Relaxed structures: Ni4Cu5

In Ni4Cu5, every Cu atom was replaced by Ag or In. Each began in the structure of Ni4Cu5, and the atoms and the lattice relaxed within its symmetry.

Ni4Cu5 (I4/mmm), spin-polarized, relaxed in r2SCAN:
{"group": "I4/mmm", "cell": {"a": 7.465, "c": 3.546}, "sites": [["Cu", "2a", 0, 0, 0], ["Cu", "8h", 0.1675, 0.1675, 0.5], ["Ni", "8i", 0, 0.3396, 0]]}

Ni4Cu5 (I4/mmm), spin-polarized, relaxed in PBEsol:
{"group": "I4/mmm", "cell": {"a": 7.449, "c": 3.515}, "sites": [["Cu", "2a", 0, 0, 0], ["Cu", "8h", 0.1676, 0.1676, 0.5], ["Ni", "8i", 0, 0.3383, 0]]}

Ni4Cu5 (I4/mmm), spin-polarized, relaxed in r2SCAN+rVV10:
{"group": "I4/mmm", "cell": {"a": 7.436, "c": 3.531}, "sites": [["Cu", "2a", 0, 0, 0], ["Cu", "8h", 0.1674, 0.1674, 0.5], ["Ni", "8i", 0, 0.3393, 0]]}

Ni4Cu5 (I4/mmm), spin-polarized, relaxed in HSE06 (doubtful):
{"group": "I4/mmm", "cell": {"a": 7.551, "c": 3.728}, "sites": [["Cu", "2a", 0, 0, 0], ["Cu", "8h", 0.1683, 0.1683, 0.5], ["Ni", "8i", 0, 0.3332, 0]]}

Ni4Cu5 (I4/mmm), spin-polarized, relaxed in HISS (doubtful):
{"group": "I4/mmm", "cell": {"a": 7.646, "c": 3.745}, "sites": [["Cu", "2a", 0, 0, 0], ["Cu", "8h", 0.167, 0.167, 0.5], ["Ni", "8i", 0, 0.3307, 0]]}

Ni4Ag5 (I4/mmm), spin-polarized, relaxed in PBEsol:
{"group": "I4/mmm", "cell": {"a": 8.111, "c": 3.807}, "sites": [["Ag", "2a", 0, 0, 0], ["Ag", "8h", 0.1703, 0.1703, 0.5], ["Ni", "8i", 0, 0.3559, 0]]}

Ni4Ag5 (I4/mmm), spin-polarized, relaxed in r2SCAN+rVV10:
{"group": "I4/mmm", "cell": {"a": 8.151, "c": 3.828}, "sites": [["Ag", "2a", 0, 0, 0], ["Ag", "8h", 0.1703, 0.1703, 0.5], ["Ni", "8i", 0, 0.3581, 0]]}

Ni4In5 (I4/mmm), unstable to distortion according to a learned potential, relaxed in PBEsol:
{"group": "I4/mmm", "cell": {"a": 8.296, "c": 4.276}, "sites": [["In", "2a", 0, 0, 0], ["In", "8h", 0.1762, 0.1762, 0.5], ["Ni", "8i", 0, 0.3468, 0]]}

Ni4In5 (I4/mmm), unstable to distortion according to a learned potential, relaxed in r2SCAN+rVV10:
{"group": "I4/mmm", "cell": {"a": 8.301, "c": 4.277}, "sites": [["In", "2a", 0, 0, 0], ["In", "8h", 0.1762, 0.1762, 0.5], ["Ni", "8i", 0, 0.3455, 0]]}

Ni4In5 (I4/mmm), unstable to distortion according to a learned potential, relaxed in HSE06:
{"group": "I4/mmm", "cell": {"a": 8.288, "c": 4.386}, "sites": [["In", "2a", 0, 0, 0], ["In", "8h", 0.1772, 0.1772, 0.5], ["Ni", "8i", 0, 0.33, 0]]}

Ni4In5 (I4/mmm), unstable to distortion according to a learned potential, relaxed in HISS:
{"group": "I4/mmm", "cell": {"a": 8.263, "c": 4.367}, "sites": [["In", "2a", 0, 0, 0], ["In", "8h", 0.1772, 0.1772, 0.5], ["Ni", "8i", 0, 0.3216, 0]]}

Ni4Ag5 (I4/mmm), held on the lattice of Ni4Cu5, relaxed in r2SCAN:
{"group": "I4/mmm", "cell": {"a": 7.465, "c": 3.546}, "sites": [["Ag", "2a", 0, 0, 0], ["Ag", "8h", 0.1703, 0.1703, 0.5], ["Ni", "8i", 0, 0.3507, 0]]}

Ni4Ag5 (I4/mmm), held on the lattice of Ni4Cu5, relaxed in PBEsol:
{"group": "I4/mmm", "cell": {"a": 7.449, "c": 3.515}, "sites": [["Ag", "2a", 0, 0, 0], ["Ag", "8h", 0.1702, 0.1702, 0.5], ["Ni", "8i", 0, 0.35, 0]]}

Ni4Ag5 (I4/mmm), held on the lattice of Ni4Cu5, relaxed in r2SCAN+rVV10:
{"group": "I4/mmm", "cell": {"a": 7.436, "c": 3.531}, "sites": [["Ag", "2a", 0, 0, 0], ["Ag", "8h", 0.1703, 0.1703, 0.5], ["Ni", "8i", 0, 0.3505, 0]]}
